Relaxed structures: BiO2

In BiO2, every Bi atom was replaced by As or Sb. Each began in the structure of BiO2, and the atoms and the lattice relaxed within its symmetry.

AsO2 (C2/c), relaxed in PBEsol (VASP):
{"group": "C2/c", "cell": {"a": 11.34, "b": 4.51, "c": 5.064, "beta": 103.24}, "sites": [["As", "4c", 0.25, 0.25, 0], ["As", "4e", 0, 0.2974, 0.25], ["O", "8f", 0.0933, 0.4075, 0.9618], ["O", "8f", 0.1914, 0.051, 0.6782]]}

SbO2 (C2/c), held on the lattice of BiO2, relaxed in PBEsol (VASP):
{"group": "C2/c", "cell": {"a": 12.304, "b": 5.209, "c": 5.582, "beta": 108.7}, "sites": [["O", "8f", 0.093, 0.4053, 0.9676], ["O", "8f", 0.1909, 0.0431, 0.6759], ["Sb", "4c", 0.25, 0.25, 0], ["Sb", "4e", 0, 0.3023, 0.25]]}
